Relaxed structures: La3Rh9B2Ge

The amount of C in La3Rh9B2Ge was varied, by putting it in place of one B atom in cells of 45 and 30 atoms. In each cell the atoms and the lattice relaxed.

La3Rh9B2Ge (P-3m1), relaxed in PBEsol (our DFT code):
{"group": "P-3m1", "cell": {"a": 6.093, "c": 7.589}, "sites": [["B", "2d", "1/3", "2/3", 0.8546], ["Ge", "1b", 0, 0, 0.5], ["La", "1a", 0, 0, 0], ["La", "2d", "1/3", "2/3", 0.336], ["Rh", "3e", 0, 0.5, 0], ["Rh", "6i", 0.1778, 0.3556, 0.6882]]}

La3Rh9B2Ge (P-3m1), relaxed in SOGGA (VASP):
{"group": "P-3m1", "cell": {"a": 6.072, "c": 7.56}, "sites": [["B", "2d", "1/3", "2/3", 0.8546], ["Ge", "1b", 0, 0, 0.5], ["La", "1a", 0, 0, 0], ["La", "2d", "1/3", "2/3", 0.336], ["Rh", "3e", 0, 0.5, 0], ["Rh", "6i", 0.1778, 0.3557, 0.6881]]}

La3Rh9B2Ge (P-3m1), relaxed in HSE06 (our DFT code):
{"group": "P-3m1", "cell": {"a": 6.126, "c": 7.581}, "sites": [["B", "2d", "1/3", "2/3", 0.8534], ["Ge", "1b", 0, 0, 0.5], ["La", "1a", 0, 0, 0], ["La", "2d", "1/3", "2/3", 0.3351], ["Rh", "3e", 0, 0.5, 0], ["Rh", "6i", 0.1779, 0.3558, 0.6868]]}

C substituting for B in La3Rh9B2Ge (P-3m1), 16.7% C, relaxed in r2SCAN (our DFT code):
{"group": "R3", "cell": {"a": 10.646, "c": 22.864}, "sites": [["B", "3a", 0, 0, 0.3822], ["B", "3a", 0, 0, 0.7167], ["B", "9b", 0.0034, 0.3348, 0.6194], ["C", "3a", 0, 0, 0.0494], ["Ge", "9b", 0.0015, 0.6712, 0.1672], ["La", "3a", 0, 0, 0.2218], ["La", "3a", 0, 0, 0.5547], ["La", "3a", 0, 0, 0.886], ["La", "9b", 0.0002, 0.3353, 0.1119], ["La", "9b", 0.0028, 0.6693, 0.3328], ["Rh", "9b", 0.0002, 0.8432, 0.7713], ["Rh", "9b", 0.0002, 0.1611, 0.9997], ["Rh", "9b", 0.0005, 0.8443, 0.4376], ["Rh", "9b", 0.0009, 0.1661, 0.6668], ["Rh", "9b", 0.002, 0.4885, 0.5628], ["Rh", "9b", 0.1528, 0.3343, 0.2297], ["Rh", "9b", 0.1545, 0.1539, 0.1021], ["Rh", "9b", 0.1569, 0.3343, 0.5621], ["Rh", "9b", 0.1671, 0.0011, 0.3331]]}

C substituting for B in La3Rh9B2Ge (P-3m1), 16.7% C, relaxed in PBEsol (our DFT code):
{"group": "R3", "cell": {"a": 10.561, "c": 22.699}, "sites": [["B", "3a", 0, 0, 0.382], ["B", "3a", 0, 0, 0.7166], ["B", "9b", 0.0035, 0.3348, 0.6192], ["C", "3a", 0, 0, 0.0492], ["Ge", "9b", 0.0016, 0.6715, 0.167], ["La", "3a", 0, 0, 0.2218], ["La", "3a", 0, 0, 0.5546], ["La", "3a", 0, 0, 0.886], ["La", "9b", 0.0002, 0.3351, 0.1121], ["La", "9b", 0.0028, 0.6693, 0.3328], ["Rh", "9b", 0.0002, 0.161, 0.9997], ["Rh", "9b", 0.0006, 0.8444, 0.4375], ["Rh", "9b", 0.0011, 0.1663, 0.6669], ["Rh", "9b", 0.0021, 0.4889, 0.5629], ["Rh", "9b", 0.1532, 0.3344, 0.2297], ["Rh", "9b", 0.1543, 0.1537, 0.102], ["Rh", "9b", 0.157, 0.1569, 0.7713], ["Rh", "9b", 0.1574, 0.3344, 0.5621], ["Rh", "9b", 0.167, 0.4992, 0.9999]]}

C substituting for B in La3Rh9B2Ge (P-3m1), 16.7% C, relaxed in SOGGA (VASP):
{"group": "R3", "cell": {"a": 10.523, "c": 22.614}, "sites": [["B", "3a", 0, 0, 0.382], ["B", "3a", 0, 0, 0.7167], ["B", "9b", 0.0036, 0.3348, 0.6192], ["C", "3a", 0, 0, 0.0492], ["Ge", "9b", 0.0017, 0.6719, 0.167], ["La", "3a", 0, 0, 0.2217], ["La", "3a", 0, 0, 0.5547], ["La", "3a", 0, 0, 0.886], ["La", "9b", 0.0002, 0.3351, 0.1121], ["La", "9b", 0.0029, 0.6693, 0.3328], ["Rh", "9b", 0.0002, 0.1609, 0.9997], ["Rh", "9b", 0.0008, 0.8444, 0.4376], ["Rh", "9b", 0.0011, 0.1663, 0.6669], ["Rh", "9b", 0.0023, 0.4889, 0.5629], ["Rh", "9b", 0.1532, 0.3345, 0.2298], ["Rh", "9b", 0.1543, 0.1537, 0.1019], ["Rh", "9b", 0.1571, 0.1569, 0.7714], ["Rh", "9b", 0.1575, 0.3344, 0.5621], ["Rh", "9b", 0.167, 0.4991, 0.9998]]}

C substituting for B in La3Rh9B2Ge (P-3m1), 16.7% C, relaxed in HSE06 (our DFT code):
{"group": "R3", "cell": {"a": 10.607, "c": 22.714}, "sites": [["B", "3a", 0, 0, 0.0498], ["B", "3a", 0, 0, 0.7158], ["B", "9b", 0.0029, 0.3349, 0.9519], ["C", "3a", 0, 0, 0.383], ["Ge", "9b", 0.0011, 0.6703, 0.5002], ["La", "3a", 0, 0, 0.2198], ["La", "3a", 0, 0, 0.5556], ["La", "3a", 0, 0, 0.8883], ["La", "9b", 0.0001, 0.3353, 0.4452], ["La", "9b", 0.0025, 0.6691, 0.6662], ["Rh", "9b", 0.0001, 0.8441, 0.7712], ["Rh", "9b", 0.0001, 0.1612, 0.3334], ["Rh", "9b", 0.0003, 0.8435, 0.1048], ["Rh", "9b", 0.0009, 0.1667, 0.0001], ["Rh", "9b", 0.0018, 0.4892, 0.8959], ["Rh", "9b", 0.1535, 0.3339, 0.5625], ["Rh", "9b", 0.154, 0.1536, 0.4361], ["Rh", "9b", 0.1573, 0.3344, 0.8954], ["Rh", "9b", 0.1669, 0.4993, 0.3332]]}

C substituting for B in La3Rh9B2Ge (P-3m1), 25% C, relaxed in r2SCAN (our DFT code):
30
Lattice="6.1328 0 0 -3.0664 5.3112 0 0 0 15.2977" pbc="T T T"
La 0 0 0.009
Rh -1.523 2.661 0.01
Rh 1.523 2.661 0.01
Rh 0 5.3 0.01
B 3.066 1.77 1.098
Rh 1.645 0.949 2.4
Rh 4.488 0.949 2.4
Rh 3.066 3.412 2.4
La 0 3.541 2.553
Ge 0 0 3.827
La 3.066 1.77 5.073
Rh 0 1.893 5.293
Rh -1.427 4.365 5.293
Rh 1.427 4.365 5.293
C 0 3.541 6.496
Rh -1.481 2.686 7.646
Rh 1.481 2.686 7.646
Rh 0 5.251 7.646
La 0 0 7.678
B 3.066 1.77 8.706
Rh 1.647 0.951 10.008
Rh 4.486 0.951 10.008
Rh 3.066 3.409 10.008
La 0 3.541 10.267
Ge 0 0 11.441
La 3.066 1.77 12.734
Rh 0 1.872 12.917
Rh -1.445 4.375 12.917
Rh 1.445 4.375 12.917
B 0 3.541 14.163

C substituting for B in La3Rh9B2Ge (P-3m1), 25% C, relaxed in PBEsol (our DFT code):
30
Lattice="6.0825 0 0 -3.0412 5.2676 0 0 0 15.1922" pbc="T T T"
La 0 0 0.009
Rh -1.514 2.638 0.009
Rh 1.514 2.638 0.009
Rh 0 5.26 0.009
B 3.041 1.756 1.098
Rh 1.627 0.939 2.383
Rh 4.456 0.939 2.383
Rh 3.041 3.389 2.383
La 0 3.512 2.537
Ge 0 0 3.806
La 3.041 1.756 5.035
Rh 0 1.879 5.257
Rh -1.414 4.328 5.257
Rh 1.414 4.328 5.257
C 0 3.512 6.455
La 0 0 7.622
Rh -1.469 2.664 7.592
Rh 1.469 2.664 7.592
Rh 0 5.207 7.592
B 3.041 1.756 8.648
Rh 1.63 0.941 9.935
Rh 4.453 0.941 9.935
Rh 3.041 3.386 9.935
La 0 3.512 10.197
Ge 0 0 11.364
La 3.041 1.756 12.641
Rh 0 1.856 12.829
Rh -1.434 4.339 12.829
Rh 1.434 4.339 12.829
B 0 3.512 14.07

C substituting for B in La3Rh9B2Ge (P-3m1), 25% C, relaxed in SOGGA (VASP):
30
Lattice="6.0599 0 0 -3.03 5.248 0 0 0 15.1392" pbc="T T T"
La 0 0 0.009
Rh -1.509 2.628 0.008
Rh 1.509 2.628 0.008
Rh 0 5.241 0.008
B 3.03 1.749 1.096
Rh 1.62 0.935 2.375
Rh 4.44 0.935 2.375
Rh 3.03 3.378 2.375
La 0 3.499 2.528
Ge 0 0 3.794
La 3.03 1.749 5.018
Rh 0 1.873 5.239
Rh -1.408 4.312 5.239
Rh 1.408 4.312 5.239
C 0 3.499 6.433
La 0 0 7.595
Rh -1.463 2.654 7.565
Rh 1.463 2.654 7.565
Rh 0 5.188 7.565
B 3.03 1.749 8.616
Rh 1.624 0.937 9.901
Rh 4.436 0.937 9.901
Rh 3.03 3.373 9.901
La 0 3.499 10.161
Ge 0 0 11.324
La 3.03 1.749 12.597
Rh 0 1.849 12.784
Rh -1.429 4.324 12.784
Rh 1.429 4.324 12.784
B 0 3.499 14.022

C substituting for B in La3Rh9B2Ge (P-3m1), 25% C, relaxed in HSE06 (our DFT code):
30
Lattice="6.1141 0 0 -3.0571 5.295 0 0 0 15.1749" pbc="T T T"
La 0 0 0.009
Rh -1.523 2.651 0.009
Rh 1.523 2.651 0.009
Rh 0 5.289 0.009
B 3.057 1.765 1.109
Rh 1.635 0.944 2.394
Rh 4.479 0.944 2.394
Rh 3.057 3.407 2.394
La 0 3.53 2.525
Ge 0 0 3.807
La 3.057 1.765 5.032
Rh 0 1.897 5.239
Rh -1.414 4.347 5.239
Rh 1.415 4.347 5.239
C 0 3.53 6.448
La 0 0 7.611
Rh -1.482 2.675 7.575
Rh 1.482 2.675 7.575
Rh 0 5.241 7.575
B 3.057 1.765 8.66
Rh 1.635 0.944 9.934
Rh 4.479 0.944 9.934
Rh 3.057 3.407 9.934
La 0 3.53 10.174
Ge 0 0 11.359
La 3.057 1.765 12.633
Rh 0 1.872 12.801
Rh -1.436 4.359 12.801
Rh 1.436 4.359 12.801
B 0 3.53 14.051
